Relaxed structures: Y4Pd12PS15

A second P atom was put on S sites at different distances from the first, in P-doped YPd3S4. All runs used one cell of 32 atoms, in which the atoms and the lattice relaxed.

Y4Pd12PS15 (R32), relaxed in r2SCAN:
{"group": "R32", "cell": {"a": 9.44, "c": 23.069}, "sites": [["P", "3b", 0, 0, 0.5], ["Pd", "9d", 0, 0.2497, 0], ["Pd", "9e", 0, 0.2469, 0.5], ["Pd", "18f", 0.0025, 0.7513, 0.2498], ["S", "3a", 0, 0, 0], ["S", "6c", 0, 0, 0.249], ["S", "9d", 0, 0.4989, 0], ["S", "9e", 0, 0.5022, 0.5], ["S", "18f", 0.0006, 0.5008, 0.7502], ["Y", "6c", 0, 0, 0.1255], ["Y", "6c", 0, 0, 0.3768]]}

Y4Pd12PS15 (R32), relaxed in PBEsol:
{"group": "R32", "cell": {"a": 9.33, "c": 22.838}, "sites": [["P", "3b", 0, 0, 0.5], ["Pd", "9d", 0, 0.2497, 0], ["Pd", "9e", 0, 0.2481, 0.5], ["Pd", "18f", 0.0031, 0.7515, 0.2497], ["S", "3a", 0, 0, 0], ["S", "6c", 0, 0, 0.2491], ["S", "9d", 0, 0.4989, 0], ["S", "9e", 0, 0.5025, 0.5], ["S", "18f", 0.0003, 0.5003, 0.7502], ["Y", "6c", 0, 0, 0.1254], ["Y", "6c", 0, 0, 0.3763]]}

Y2Pd6PS7 (Cm), close pair, relaxed in r2SCAN:
{"group": "Cm", "cell": {"a": 13.332, "b": 13.324, "c": 9.423, "beta": 134.88}, "sites": [["P", "4b", 0.0006, 0.1259, 0.7475], ["Pd", "2a", 0.1216, 0, 0.4986], ["Pd", "2a", 0.1295, 0.5, 0.5023], ["Pd", "2a", 0.375, 0, 0.501], ["Pd", "2a", 0.3767, 0.5, 0.5071], ["Pd", "4b", 0.1244, 0.2492, 0.2491], ["Pd", "4b", 0.2468, 0.1227, 0.9988], ["Pd", "4b", 0.2497, 0.3739, 0.9988], ["Pd", "4b", 0.3779, 0.252, 0.7527], ["S", "4b", 0.0006, 0.3749, 0.7515], ["S", "4b", 0.0024, 0.3763, 0.2503], ["S", "4b", 0.2478, 0.3741, 0.2469], ["S", "4b", 0.249, 0.1233, 0.7508], ["S", "4b", 0.2504, 0.3746, 0.7495], ["S", "4b", 0.2504, 0.1248, 0.2513], ["S", "4b", 0.4989, 0.3744, 0.2503], ["Y", "2a", 0.0005, 0, 0.9931], ["Y", "2a", 0.4994, 0, 0.0011], ["Y", "4b", 0.4998, 0.2519, 0.5008]]}

Y2Pd6PS7 (Cm), close pair, relaxed in PBEsol:
{"group": "Cm", "cell": {"a": 13.183, "b": 13.173, "c": 9.33, "beta": 134.94}, "sites": [["P", "4b", 0.4997, 0.3744, 0.2523], ["Pd", "2a", 0.1245, 0, 0.4958], ["Pd", "2a", 0.1251, 0.5, 0.4988], ["Pd", "2a", 0.3695, 0, 0.4974], ["Pd", "2a", 0.3789, 0.5, 0.5012], ["Pd", "4b", 0.1225, 0.2487, 0.2467], ["Pd", "4b", 0.2505, 0.1263, 0.0014], ["Pd", "4b", 0.252, 0.3779, 0], ["Pd", "4b", 0.3757, 0.2509, 0.7515], ["S", "4b", 0.001, 0.1255, 0.7498], ["S", "4b", 0.2495, 0.1255, 0.2501], ["S", "4b", 0.2495, 0.3754, 0.7488], ["S", "4b", 0.2513, 0.3765, 0.2489], ["S", "4b", 0.2518, 0.1259, 0.753], ["S", "4b", 0.4974, 0.1237, 0.7495], ["S", "4b", 0.4998, 0.1254, 0.2491], ["Y", "2a", 0.0006, 0.5, 0.9996], ["Y", "2a", 0.4994, 0.5, 0.005], ["Y", "4b", 0.0002, 0.2487, 0.5001]]}

Y2Pd6PS7 (I222), middle pair, relaxed in r2SCAN:
{"group": "I222", "cell": {"a": 9.413, "b": 9.44, "c": 13.346}, "sites": [["P", "4g", 0, 0.2515, 0], ["Pd", "2a", 0, 0, 0], ["Pd", "2c", 0, 0, 0.5], ["Pd", "4i", 0, 0, 0.2466], ["Pd", "8k", 0.121, 0.3762, 0.1239], ["Pd", "8k", 0.126, 0.3727, 0.6243], ["S", "4e", 0.2498, 0.5, 0.5], ["S", "4f", 0.2481, 0.5, 0], ["S", "4h", 0, 0.2488, 0.5], ["S", "8k", 0.0014, 0.2495, 0.7508], ["S", "8k", 0.2495, 0.0021, 0.2482], ["Y", "8k", 0.2461, 0.25, 0.876]]}

Y2Pd6PS7 (I222), middle pair, relaxed in PBEsol:
{"group": "I222", "cell": {"a": 9.317, "b": 9.325, "c": 13.199}, "sites": [["P", "4g", 0, 0.2479, 0], ["Pd", "2b", 0, 0.5, 0.5], ["Pd", "2d", 0, 0.5, 0], ["Pd", "4j", 0, 0.5, 0.246], ["Pd", "8k", 0.1215, 0.1227, 0.8754], ["Pd", "8k", 0.1263, 0.1275, 0.3759], ["S", "4e", 0.2484, 0, 0], ["S", "4f", 0.2497, 0.5, 0], ["S", "4h", 0, 0.2511, 0.5], ["S", "8k", 0.0016, 0.25, 0.2491], ["S", "8k", 0.2493, 0.4978, 0.7519], ["Y", "8k", 0.2469, 0.25, 0.1243]]}

Y2Pd6PS7 (R3), far pair, relaxed in r2SCAN:
{"group": "R3", "cell": {"a": 9.447, "c": 23.02}, "sites": [["P", "3a", 0, 0, 0.6243], ["P", "3a", 0, 0, 0.8757], ["Pd", "9b", 0.0019, 0.7543, 0.6255], ["Pd", "9b", 0.0033, 0.2512, 0.3744], ["Pd", "9b", 0.0854, 0.6699, 0.7923], ["Pd", "9b", 0.0876, 0.4191, 0.5412], ["S", "3a", 0, 0, 0.1264], ["S", "3a", 0, 0, 0.3736], ["S", "9b", 0.0002, 0.4986, 0.6246], ["S", "9b", 0.0006, 0.5022, 0.1249], ["S", "9b", 0.1652, 0.3341, 0.7084], ["S", "9b", 0.1653, 0.8316, 0.2088], ["Y", "3a", 0, 0, 0.25], ["Y", "3a", 0, 0, 0.5017], ["Y", "3a", 0, 0, 0.75], ["Y", "3a", 0, 0, 0.9983]]}

Y2Pd6PS7 (R3), far pair, relaxed in PBEsol:
{"group": "R3", "cell": {"a": 9.332, "c": 22.805}, "sites": [["P", "3a", 0, 0, 0.6243], ["P", "3a", 0, 0, 0.8758], ["Pd", "9b", 0.0014, 0.7526, 0.6256], ["Pd", "9b", 0.0047, 0.252, 0.374], ["Pd", "9b", 0.0859, 0.418, 0.541], ["Pd", "9b", 0.0859, 0.6713, 0.7926], ["S", "3a", 0, 0, 0.1263], ["S", "3a", 0, 0, 0.3737], ["S", "9b", 0.0004, 0.5016, 0.1249], ["S", "9b", 0.0004, 0.4981, 0.6245], ["S", "9b", 0.1648, 0.8309, 0.2088], ["S", "9b", 0.1655, 0.3339, 0.7084], ["Y", "3a", 0, 0, 0.25], ["Y", "3a", 0, 0, 0.5011], ["Y", "3a", 0, 0, 0.7501], ["Y", "3a", 0, 0, 0.9989]]}
